Relaxed structures: Cd5Zn2Se3Te4

In Cd5Zn2Se3Te4, every Cd atom was replaced by Mg or Hg. Each began in the structure of Cd5Zn2Se3Te4, and the atoms and the lattice relaxed within its symmetry.

Mg5Zn2Se3Te4 (R3m), relaxed in PBEsol (VASP):
{"group": "R3m", "cell": {"a": 4.323, "c": 74.426}, "sites": [["Mg", "3a", 0, 0, 0.0018], ["Mg", "3a", 0, 0, 0.139], ["Mg", "3a", 0, 0, 0.2903], ["Mg", "3a", 0, 0, 0.7134], ["Mg", "3a", 0, 0, 0.8579], ["Se", "3a", 0, 0, 0.3901], ["Se", "3a", 0, 0, 0.6788], ["Se", "3a", 0, 0, 0.9672], ["Te", "3a", 0, 0, 0.1015], ["Te", "3a", 0, 0, 0.2527], ["Te", "3a", 0, 0, 0.5392], ["Te", "3a", 0, 0, 0.8205], ["Zn", "3a", 0, 0, 0.4231], ["Zn", "3a", 0, 0, 0.5745]]}

Hg5Zn2Se3Te4 (R3m), relaxed in PBEsol (VASP):
{"group": "R3m", "cell": {"a": 4.404, "c": 75.531}, "sites": [["Hg", "3a", 0, 0, 0.0017], ["Hg", "3a", 0, 0, 0.1389], ["Hg", "3a", 0, 0, 0.2883], ["Hg", "3a", 0, 0, 0.7146], ["Hg", "3a", 0, 0, 0.8574], ["Se", "3a", 0, 0, 0.3925], ["Se", "3a", 0, 0, 0.6795], ["Se", "3a", 0, 0, 0.9664], ["Te", "3a", 0, 0, 0.1021], ["Te", "3a", 0, 0, 0.2509], ["Te", "3a", 0, 0, 0.5388], ["Te", "3a", 0, 0, 0.8206], ["Zn", "3a", 0, 0, 0.4247], ["Zn", "3a", 0, 0, 0.5737]]}

Hg5Zn2Se3Te4 (R3m), held on the lattice of Cd5Zn2Se3Te4, relaxed in r2SCAN (VASP):
{"group": "R3m", "cell": {"a": 4.417, "c": 75.883}, "sites": [["Hg", "3a", 0, 0, 0.0017], ["Hg", "3a", 0, 0, 0.1388], ["Hg", "3a", 0, 0, 0.2883], ["Hg", "3a", 0, 0, 0.7146], ["Hg", "3a", 0, 0, 0.8574], ["Se", "3a", 0, 0, 0.3925], ["Se", "3a", 0, 0, 0.6795], ["Se", "3a", 0, 0, 0.9665], ["Te", "3a", 0, 0, 0.102], ["Te", "3a", 0, 0, 0.2509], ["Te", "3a", 0, 0, 0.5389], ["Te", "3a", 0, 0, 0.8206], ["Zn", "3a", 0, 0, 0.4247], ["Zn", "3a", 0, 0, 0.5737]]}

Hg5Zn2Se3Te4 (R3m), held on the lattice of Cd5Zn2Se3Te4, relaxed in PBEsol (VASP):
{"group": "R3m", "cell": {"a": 4.382, "c": 75.227}, "sites": [["Hg", "3a", 0, 0, 0.1426], ["Hg", "3a", 0, 0, 0.2854], ["Hg", "3a", 0, 0, 0.7117], ["Hg", "3a", 0, 0, 0.8612], ["Hg", "3a", 0, 0, 0.9983], ["Se", "3a", 0, 0, 0.0336], ["Se", "3a", 0, 0, 0.3205], ["Se", "3a", 0, 0, 0.6075], ["Te", "3a", 0, 0, 0.1794], ["Te", "3a", 0, 0, 0.4611], ["Te", "3a", 0, 0, 0.7491], ["Te", "3a", 0, 0, 0.898], ["Zn", "3a", 0, 0, 0.4263], ["Zn", "3a", 0, 0, 0.5753]]}
